Computed properties of ScHfP (P4/nmm)

ScHfP was derived from ScHfSb (P4/nmm) by replacing Sb by P.

Method
VASP relaxed the cell in r2SCAN, with PBE PAW potentials (P, Sc_sv, Hf_pv), a 450 eV cutoff, Gaussian smearing of 0.1 eV. That geometry also served for the hybrid HSE06 (VASP). A copy was also relaxed with PBEsol (VASP) and the machine-learned potential PET-OMAD-S.

Computing times, on virtual CPUs of a shared Intel Xeon server
Method | k-points | One run
r2SCAN (VASP) | 8×8×5 | 2.4 min on 1 CPU
PBEsol (VASP) | 8×8×5 | 59 s on 1 CPU
HSE06 (VASP) | 8×8×4 | 5.6 min on 16 CPUs
HSEsol (VASP) | 8×8×4 | 5.3 min on 16 CPUs
PET-OMAD-S | n/a | under 1 s on 1 CPU
One run is the wall time to compute the 6-atom cell from scratch, at fixed geometry with those k-points, plus any analysis of its bands, orbitals and charges, which differs between methods. HSE06 (VASP) takes its exact exchange from every second k-point along each axis. HSEsol (VASP) takes its exact exchange from every second k-point along each axis.

The formation energy's elemental references include orthorhombic P. HSE06 tends to make a metal's bands too wide and its moments too large, so a GGA is often nearer to measurement. The density of states is a broadened average over interpolated bands, and can be 20% or more from the value at the Fermi level itself.

Properties
Property | r2SCAN | HSE06 | PBEsol | PET-OMAD-S
Formation energy (eV/atom) | −1.046 | n/a | −1.019 | −1.038
Volume per atom (Å³) | 18.68 | n/a | 18.16 | 18.18
Bulk modulus (GPa) | 118 | n/a | 120 | 115
Density of states at E_F (states/eV per atom) | 0.73 | 0.55 | 0.83 | n/a
Shear modulus (GPa) | 64 | n/a | 61 | 58
Debye temperature from elasticity (K) | 364 | n/a | 354 | 346
Highest phonon at Γ (cm⁻¹) | n/a | n/a | 320 | 326

It has no band gap in r2SCAN, and the states at the Fermi level are mainly Sc d and Hf d. It has none in HSE06 or HSEsol either. mBEEF in the program VASP has no result, as its relaxation didn't settle in 14 steps.

Stability
At 0 K, PBEsol finds no imaginary vibration at the zone centre.

Structure
The crystal is tetragonal (P4/nmm). Its primitive cell in extended XYZ format, in Å:
6
Lattice="3.9321 0 0 0 3.9321 0 0 0 7.2482" pbc="T T T"
Sc 1.966 0 2.597
Sc 0 1.966 4.651
P 1.966 0 5.301
P 0 1.966 1.947
Hf 0 0 0
Hf 1.966 1.966 0